Relaxed structures: Rh2Au3Zn4

Films of Rh2Au3Zn4 with (10-10) faces were cut to different thicknesses. Each has the bulk's composition, and bare surfaces. Indices refer to the conventional cell of the ordered crystal (P-3m1). The in-plane lattice was held at the bulk's, and all atoms relaxed.

The (10-10) surface of Rh2Au3Zn4 (P-3m1), 3.7 Å film, relaxed in r2SCAN:
9
Lattice="4.2966 0 0 0 8.3024 0 0 0 15.4727" pbc="T T F"
Zn 0 0.765 6.306
Au 0 3.616 6.48
Zn 2.148 5.354 6.701
Rh 0 6.549 6.964
Au 2.148 0 7.736
Rh 0 1.754 8.509
Zn 2.148 2.949 8.772
Au 0 4.686 8.993
Zn 0 7.538 9.167

The (10-10) surface of Rh2Au3Zn4 (P-3m1), 3.7 Å film, relaxed in PBEsol:
9
Lattice="4.2828 0 0 0 8.2055 0 0 0 15.4727" pbc="T T F"
Zn 0 0.772 6.291
Au 0 3.569 6.495
Zn 2.141 5.282 6.797
Rh 0 6.489 6.965
Au 2.141 0 7.736
Rh 0 1.716 8.508
Zn 2.141 2.924 8.676
Au 0 4.636 8.978
Zn 0 7.434 9.181

The (10-10) surface of Rh2Au3Zn4 (P-3m1), 7.4 Å film, relaxed in r2SCAN:
18
Lattice="4.2966 0 0 0 8.3024 0 0 0 19.1817" pbc="T T F"
Zn 0 0.709 6.484
Au 0 3.738 6.799
Rh 0 6.459 6.834
Zn 2.148 2.37 7.349
Au 2.148 8.066 7.586
Zn 2.148 5.341 7.688
Rh 0 1.698 8.793
Zn 0 7.49 9.127
Au 0 4.97 9.411
Au 2.148 3.333 9.771
Zn 2.148 0.812 10.055
Rh 2.148 6.604 10.389
Zn 0 2.961 11.494
Au 0 0.236 11.596
Zn 0 5.933 11.832
Rh 2.148 1.844 12.348
Au 2.148 4.564 12.383
Zn 2.148 7.594 12.697

The (10-10) surface of Rh2Au3Zn4 (P-3m1), 7.4 Å film, relaxed in PBEsol:
18
Lattice="4.2828 0 0 0 8.2055 0 0 0 19.1817" pbc="T T F"
Zn 0 0.758 6.505
Au 0 3.698 6.796
Rh 0 6.401 6.847
Zn 2.141 2.363 7.373
Au 2.141 7.975 7.591
Zn 2.141 5.264 7.692
Rh 0 1.72 8.832
Zn 0 7.418 9.134
Au 0 4.897 9.38
Au 2.141 3.308 9.802
Zn 2.141 0.788 10.047
Rh 2.141 6.486 10.35
Zn 0 2.941 11.489
Au 0 0.231 11.591
Zn 0 5.843 11.808
Rh 2.141 1.804 12.335
Au 2.141 4.508 12.386
Zn 2.141 7.447 12.677

The (10-10) surface of Rh2Au3Zn4 (P-3m1), 14.8 Å film, relaxed in r2SCAN:
36
Lattice="4.2966 0 0 0 8.3024 0 0 0 26.5997" pbc="T T F"
Zn 0 0.865 6.501
Au 0 3.705 6.707
Rh 0 6.537 6.7
Zn 2.148 5.42 7.44
Au 2.148 8.157 7.529
Zn 2.148 2.51 7.629
Rh 0 1.713 8.905
Zn 0 7.447 8.99
Au 0 4.902 9.167
Zn 2.148 0.834 10.096
Au 2.148 3.431 10.131
Rh 2.148 6.567 10.257
Au 0 0.048 11.43
Zn 0 2.724 11.418
Zn 0 5.687 11.559
Rh 2.148 1.694 12.63
Au 2.148 4.763 12.674
Zn 2.148 7.382 12.69
Zn 0 0.92 13.91
Au 0 3.539 13.926
Rh 0 6.608 13.97
Zn 2.148 2.615 15.041
Zn 2.148 5.578 15.181
Au 2.148 8.254 15.17
Rh 0 1.736 16.342
Au 0 4.872 16.469
Zn 0 7.468 16.503
Au 2.148 3.4 17.433
Zn 2.148 0.855 17.61
Rh 2.148 6.59 17.695
Zn 0 5.792 18.97
Au 0 0.145 19.071
Zn 0 2.882 19.16
Rh 2.148 1.766 19.899
Au 2.148 4.597 19.893
Zn 2.148 7.437 20.099

The (10-10) surface of Rh2Au3Zn4 (P-3m1), 14.8 Å film, relaxed in PBEsol:
36
Lattice="4.2828 0 0 0 8.2055 0 0 0 26.5997" pbc="T T F"
Zn 0 0.872 6.524
Au 0 3.668 6.713
Rh 0 6.464 6.733
Zn 2.141 5.346 7.517
Zn 2.141 2.498 7.632
Au 2.141 8.061 7.572
Rh 0 1.718 8.93
Zn 0 7.367 9.019
Au 0 4.827 9.172
Zn 2.141 0.825 10.11
Au 2.141 3.399 10.131
Rh 2.141 6.47 10.257
Au 0 0.057 11.445
Zn 0 2.728 11.434
Zn 0 5.612 11.56
Rh 2.141 1.684 12.63
Au 2.141 4.686 12.659
Zn 2.141 7.287 12.686
Zn 0 0.918 13.914
Au 0 3.519 13.941
Rh 0 6.521 13.97
Zn 2.141 2.593 15.039
Zn 2.141 5.478 15.166
Au 2.141 8.149 15.154
Rh 0 1.736 16.342
Au 0 4.806 16.469
Zn 0 7.38 16.49
Au 2.141 3.379 17.428
Zn 2.141 0.839 17.58
Rh 2.141 6.487 17.669
Au 0 0.144 19.027
Zn 0 5.708 18.968
Zn 0 2.859 19.083
Rh 2.141 1.742 19.867
Au 2.141 4.537 19.887
Zn 2.141 7.333 20.076
